Relaxed structures: Sr2TiSnO6

In Sr2TiSnO6, every Sr atom was replaced by Ca or Ba. Each began in the structure of Sr2TiSnO6, and the atoms and the lattice relaxed within its symmetry.

Ca2TiSnO6 (I4/m), unstable to distortion according to a learned potential, relaxed in PBEsol (VASP):
{"group": "I4/m", "cell": {"a": 5.459, "c": 7.935}, "sites": [["Ca", "4d", 0, 0.5, 0.25], ["O", "4e", 0, 0, 0.2438], ["O", "8h", 0.1757, 0.3112, 0], ["Sn", "2b", 0, 0, 0.5], ["Ti", "2a", 0, 0, 0]]}

Ca2TiSnO6 (I4/m), unstable to distortion according to a learned potential, relaxed in PBE (CP2K):
{"group": "I4/m", "cell": {"a": 5.547, "c": 8.042}, "sites": [["Ca", "4d", 0, 0.5, 0.25], ["O", "4e", 0, 0, 0.2432], ["O", "8h", 0.1758, 0.3098, 0], ["Sn", "2b", 0, 0, 0.5], ["Ti", "2a", 0, 0, 0]]}

Ba2TiSnO6 (started in Fm-3m), relaxed in PBE (CP2K):
{"group": "I4/mmm", "cell": {"a": 5.839, "c": 8.256}, "sites": [["Ba", "4d", 0, 0.5, 0.25], ["O", "4e", 0, 0, 0.2425], ["O", "8h", 0.2426, 0.2426, 0], ["Sn", "2b", 0, 0, 0.5], ["Ti", "2a", 0, 0, 0]]}

Ca2TiSnO6 (I4/m), held on the lattice of Sr2TiSnO6, relaxed in PBEsol (VASP):
{"group": "I4/m", "cell": {"a": 5.585, "c": 8.03}, "sites": [["Ca", "4d", 0, 0.5, 0.25], ["O", "4e", 0, 0, 0.2435], ["O", "8h", 0.1798, 0.3074, 0], ["Sn", "2b", 0, 0, 0.5], ["Ti", "2a", 0, 0, 0]]}

Ca2TiSnO6 (I4/m), held on the lattice of Sr2TiSnO6, relaxed in PBE (CP2K):
{"group": "I4/m", "cell": {"a": 5.68, "c": 8.154}, "sites": [["Ca", "4d", 0, 0.5, 0.25], ["O", "4e", 0, 0, 0.2425], ["O", "8h", 0.179, 0.3064, 0], ["Sn", "2b", 0, 0, 0.5], ["Ti", "2a", 0, 0, 0]]}
